Monoclinic Ti2ZrMoS8 from first principles

Ti2ZrMoS8 was built from Ti2ZrMoSe8 (P2/m; itself made from ZrTiSe4 by substitution) by replacing Se by S.

Structure relaxed by rVV10 in our DFT code. Also run on that structure: the hybrid HSE06 (our DFT code).

Computing times, on virtual CPUs of a shared Intel Xeon server
Method | k-points | One run
rVV10 (our DFT code) | 6×10×3 | 92 s on 2 CPUs
mBEEF (VASP) | 6×10×3 | not given
r2SCAN+rVV10 (our DFT code) | 6×10×3 | 2 min on 2 CPUs
HSE06 (our DFT code) | 6×10×3 | 2.6 min on 12 CPUs
HSEsol (our DFT code) | 3×5×2 | 2.6 min on 2 CPUs
PBEsol+DMFT (w2dynamics) | 10×6×4 | not given
One run is the wall time to compute the 12-atom cell from scratch, at fixed geometry with those k-points, plus any analysis of its bands, orbitals and charges, which differs between methods. DMFT's k-points and times are for primitive cells, which can have fewer atoms, and one run covers its bands and all the iterations of its loop.

A machine-learned potential finds that this structure, once disturbed, distorts and gains at least 20 meV per atom. rVV10: This metal's phonons change too much with the k-mesh or smearing to give. The formation energy's elemental references include the S8 molecule. HSE06 tends to make a metal's bands too wide and its moments too large, so a GGA is often nearer to measurement. The density of states is a broadened average over interpolated bands, and can be 20% or more from the value at the Fermi level itself. Bulk Ti2ZrMoS8 was computed with parallel spins. At its relaxed geometry under rVV10, one antiparallel start ends within 15 meV per magnetic atom, so the true order is left open. The geometry comes from the rVV10 functional, which tends to make lattice constants too large, by up to about 3%.

data_Ti2ZrMoS8
_symmetry_space_group_name_H-M 'P2/m'
_symmetry_Int_Tables_number 10
_cell_length_a 6.029
_cell_length_b 3.465
_cell_length_c 11.559
_cell_angle_alpha 90
_cell_angle_beta 90.15
_cell_angle_gamma 90
loop_
_atom_site_label
_atom_site_fract_x
_atom_site_fract_y
_atom_site_fract_z
Ti1 0 0 0
Ti2 0 0 0.5
S1 0.3205 0 0.1307
S2 0.1648 0.5 0.3762
S3 0.8463 0.5 0.1264
S4 0.3338 0 0.6263
Zr1 0.5 0.5 0
Mo1 0.5 0.5 0.5

Formation energy (eV/atom): rVV10 gives −1.279
Spin moment per atom (μB): rVV10 gives 0.07, HSE06 gives 0.17
Volume per atom (Å³): rVV10 gives 20.12
Density of states within 0.4 eV of E_F (states/eV per atom): rVV10 gives 0.42, HSE06 gives 0.11

It has no band gap in rVV10, and the states at the Fermi level are mainly Mo d, S p and Ti d. It has none in HSE06 either. Dynamical mean-field theory (PBEsol+DMFT in w2dynamics; U = 3.2 eV and J = 0.53 eV on Mo d; U = 3.7 eV and J = 0.57 eV on Ti d; a static U of 3 eV on S p) describes the paramagnet at 600 K. Such results depend on U and J, and some true Mott insulators stay metals. The paramagnet is a metal whose quasiparticles are damped, so its mass enhancement is rough. It has a mass enhancement of 1.6 and unscreened d moments of up to 0.8 μB.

At 0 K, rVV10 finds it unstable, with imaginary vibration at the zone centre (down to 43i cm⁻¹), though r2SCAN+rVV10 in our DFT code finds no imaginary vibration at the zone centre.